Computed properties of MgHfCuZn (F-43m)

This crystal was derived from MgScCuZn (F-43m) by replacing Sc by Hf.

How was it computed?
The geometry is from r2SCAN (our DFT code, 500 eV cutoff) under symmetry constraints. Values from PBEsol (our DFT code) follow a separate relaxation.

Computing times, on virtual CPUs of a shared AMD EPYC server
Method | k-points | One run
r2SCAN (our DFT code) | 11×11×11 | 30 s on 1 CPU
PBEsol (our DFT code) | 11×11×11 | 23 s on 1 CPU
SCAN (VASP) | 11×11×11 | not given
HSE06 (our DFT code) | 9×9×9 | 48 s on 6 CPUs
N12-SX (VASP) | 10×10×10 | not given
One run is the wall time to compute the 4-atom cell from scratch, at fixed geometry with those k-points, plus any analysis of its bands, orbitals and charges, which differs between methods. N12-SX (VASP) takes its exact exchange from every second k-point along each axis.

The plasma energy is the unscreened one, from the bands' slopes on the Fermi surface, which was sampled on a fine grid of its own, and not on the k-mesh. It is not the plasmon's energy, which is shifted by transitions between bands. Among metals that have been measured, Drude fits to optical data mostly come within 10% of such values for simple and noble metals. They are up to about 40% lower for transition metals and their compounds, and lower still for strongly correlated ones. Spin-orbit coupling can matter with Hf: in tests on metals with 5d elements, it lowered the plasma energy by 5% typically and 17% at most. The resistivity is only the part that phonons cause in a perfect, ordered crystal, by the Boltzmann equation with harmonic phonons and no thermal expansion. ABINIT's is scaled to our DFT code's PBEsol plasma energy. In tests, half of 74 compounds measured 1.1 to 2 times r2SCAN's value, or 1.2 to 2.1 times PBEsol's, in part from their defects. A quarter measured more, carbides often several times as much, and a few about a third less than was computed. Spin-orbit coupling is left out, and can matter with Hf: in tests with Ta, W, Re, Ir and Pt, leaving it out put the resistivity 4 to 36% low.

Where are the atoms?
{"space_group": "F-43m (No. 216)", "abc_angstrom": [6.389, 6.389, 6.389], "angles": [90, 90, 90], "sites": [["Mg", "4b", 0, 0, 0.5], ["Hf", "4a", 0, 0, 0], ["Cu", "4c", 0.25, 0.25, 0.25], ["Zn", "4d", 0.25, 0.25, 0.75]]}

What does the calculation predict?
Formation energy (eV/atom): r2SCAN gives −0.163, PBEsol gives −0.154
Volume per atom (Å³): r2SCAN gives 16.30, PBEsol gives 16.06
Resistivity from phonons at 300 K (mean over directions), in μΩ cm: r2SCAN gives 13.3, PBEsol gives 13.3
Drude plasma energy (mean over directions), in eV: r2SCAN gives 5.53, PBEsol gives 5.39

It has no band gap in r2SCAN. It has none in HSE06 or N12-SX either.

What is known of its stability?
At 0 K, r2SCAN finds no imaginary vibration in a supercell of 256 atoms.